Relaxed structures: PdNb2S4Se2

In PdNb2S4Se2, a fraction x of the Se atoms was replaced by Te. Every composition used one cell of 9 atoms with 2 of these sites, and the atoms and the lattice relaxed.

PdNb2S4TeSe (Cm), relaxed in rVV10:
{"group": "Cm", "cell": {"a": 12.692, "b": 3.361, "c": 10.109, "beta": 114.4}, "sites": [["Nb", "2a", 0.1758, 0.5, 0.2916], ["Nb", "2a", 0.3149, 0, 0.7048], ["Pd", "2a", 0.002, 0, 0.0031], ["S", "2a", 0.1672, 0.5, 0.5488], ["S", "2a", 0.2062, 0, 0.1259], ["S", "2a", 0.2966, 0.5, 0.8782], ["S", "2a", 0.3247, 0, 0.4492], ["Se", "2a", 0.003, 0, 0.2537], ["Te", "2a", 0.0096, 0, 0.7449]]}

PdNb2S4TeSe (Cm), relaxed in HSE06+D3(BJ):
{"group": "Cm", "cell": {"a": 11.978, "b": 3.262, "c": 9.752, "beta": 113.69}, "sites": [["Nb", "2a", 0.1872, 0.5, 0.2946], ["Nb", "2a", 0.3223, 0, 0.7092], ["Pd", "2a", 0.498, 0.5, 0.9966], ["S", "2a", 0.1704, 0.5, 0.5484], ["S", "2a", 0.2087, 0, 0.1192], ["S", "2a", 0.2883, 0.5, 0.8764], ["S", "2a", 0.3376, 0, 0.4543], ["Se", "2a", 0.4998, 0.5, 0.7459], ["Te", "2a", 0.4877, 0.5, 0.2553]]}

PdNb2S4Te2 (C2/m), relaxed in rVV10:
{"group": "C2/m", "cell": {"a": 13.089, "b": 3.35, "c": 10.108, "beta": 114.07}, "sites": [["Nb", "4i", 0.1771, 0.5, 0.2936], ["Pd", "2a", 0, 0, 0], ["S", "4i", 0.1771, 0.5, 0.5554], ["S", "4i", 0.1988, 0, 0.1229], ["Te", "4i", 0.0118, 0, 0.7419]]}

PdNb2S4Te2 (C2/m), relaxed in HSE06+D3(BJ):
{"group": "C2/m", "cell": {"a": 12.411, "b": 3.232, "c": 9.714, "beta": 113.51}, "sites": [["Nb", "4i", 0.1769, 0.5, 0.2916], ["Pd", "2a", 0, 0, 0], ["S", "4i", 0.1736, 0.5, 0.5539], ["S", "4i", 0.2037, 0, 0.1195], ["Te", "4i", 0.0161, 0, 0.7412]]}
